Pd5Zn2Cu (I4/mmm)

Pd5Zn2Cu was derived from Pd5Au2Cu (I4/mmm) by replacing Au by Zn.

Method
The geometry is from r2SCAN (500 eV cutoff) under symmetry constraints. Values from the hybrid HSE06 and PBEsol follow a separate relaxation.

Computing times, on virtual CPUs of a shared AMD EPYC server
Method | k-points | One run
r2SCAN | 10×10×10 | 78 s on 1 CPU
PBEsol | 10×10×10 | 57 s on 1 CPU
r2SCAN+SOC | 10×10×10 | 80 s on 2 CPUs
HSE06 | 8×8×8 | 46 s on 8 CPUs
HSE12 | 8×8×8 | 48 s on 8 CPUs
One run is the wall time to compute the 8-atom cell from scratch, at fixed geometry with those k-points, plus any analysis of its bands, orbitals and charges, which differs between methods.

The cell's proportions changed by 47% as it relaxed. The resistivity is only the part that phonons cause in a perfect, ordered crystal, by the Boltzmann equation with harmonic phonons and no thermal expansion. In tests, half of 74 compounds measured 1.1 to 2 times r2SCAN's value, or 1.2 to 2.1 times PBEsol's, in part from their defects. A quarter measured more, carbides often several times as much, and a few about a third less than was computed. The mean over directions is the inverse of the mean conductivity, and is near a polycrystal's value. HSE06 tends to make a metal's bands too wide and its moments too large, so a GGA is often nearer to measurement.

Structure
The crystal is tetragonal, I4/mmm (No. 139), with a = 6.097 Å, c = 6.062 Å. Its sites are Cu 2b (0, 0, 1/2); Pd 2a (0, 0, 0), 8f (1/4, 1/4, 1/4); Zn 4c (0, 1/2, 0).

Properties
Formation energy (eV/atom): r2SCAN gives −0.359, HSE06 gives −0.481, PBEsol gives −0.336
Volume per atom (Å³): r2SCAN gives 14.08, HSE06 gives 14.28, PBEsol gives 13.82
Resistivity from phonons at 300 K (mean over directions), in μΩ cm: r2SCAN gives 8.57, PBEsol gives 9.60
Bulk modulus (GPa): PBEsol gives 179

It has no band gap in r2SCAN, and the states at the Fermi level are mainly Pd d. It has none in HSE06 or HSE12 either. The machine-learned potential SevenNet-0 has no result, as it relaxes the crystal to another structure.

Stability
At 0 K, r2SCAN finds no imaginary vibration in a supercell of 64 atoms.